Magnetic moments of Cs4V2O7 (P63/mmc)

The starting structure is that of K4P2O7 (P63/mmc), with P replaced by V, and K replaced by Cs.

Method
VASP relaxed the atoms and the lattice in PBE+U, with PBE PAW potentials (O, V_pv, Cs_sv), a 520 eV cutoff, Gaussian smearing of 0.05 eV, U = 3.25 eV on V d and 4×4×1 k-points along the computed cell's own vectors. r2SCAN was run once at that geometry, with no U, from the same starting spins. The spins are collinear and spin–orbit coupling is left out, so no moment has an orbital part. An atom's moment is the part within a sphere round it, so the atoms' moments needn't add up to the cell's.

Computing times, on virtual CPUs of a shared Intel Xeon server
Method | k-points | Work | Runs | Total CPU time
PBE+U (VASP) | 4×4×1 | 1 cell of 26 atoms, relaxed | 4 | 89 min
r2SCAN (VASP) | 4×4×1 | 1 cell of 26 atoms, fixed geometry | 1 | 58 min
A total includes any relaxation, mostly from another method's geometry, and further runs for band edges, spin states, other properties or references, whose cells and meshes can differ.

A machine-learned potential finds that the relaxed structure, once disturbed, distorts and gains about 9 meV per atom or more. The PBE+U formation energy is against the pure elements, each relaxed by the same method but with no U on V. It includes the fitted corrections of Wang et al. (2021) that the Materials Project uses: −0.687 eV for each O and −1.700 eV for each V. In a test on known compounds, such values lay typically 0.05 eV per atom from measured enthalpies, and over 0.18 in one case of ten. It doesn't show whether the crystal is stable against other compounds.

Results
Property | Method and value
Net spin moment of the 26-atom cell | PBE+U gives 0.00 μB, r2SCAN gives 0.00 μB
Formation energy | PBE+U gives −2.371 eV/atom
Volume | PBE+U gives 25.43 Å³ per atom

In PBE+U the state given has no atom with a moment of 0.1 μB or more, and a gap at the computed k-points. Its spins started with sizes of 3 μB on V. The crystal was first relaxed from a start with parallel spins, and two other patterns of signs were then tried at that geometry. Both ended with much the same moments as the first. An order that wasn't tried may lie lower. The relaxation kept the symmetry of the atoms and their starting spins. Any distortions of under 0.02 Å were then averaged out.

Structure
The crystal is hexagonal, P63/mmc (No. 194), with a = 6.597 Å, c = 17.538 Å. These and the sites are of the conventional cell, and the computed one has 26 atoms.

Element | Site | Position | Spin moment in PBE+U (μB) | Spin moment in r2SCAN (μB)
O | 12k | 0.1913, 0.3826, 0.1131 | 0.00 | 0.00
O | 2c | 1/3, 2/3, 1/4 | 0.00 | 0.00
V | 4f | 1/3, 2/3, 0.1456 | 0.00 | 0.00
Cs | 4f | 2/3, 1/3, 0.0832 | 0.00 | 0.00
Cs | 2b | 0, 0, 1/4 | 0.00 | 0.00
Cs | 2a | 0, 0, 0 | 0.00 | 0.00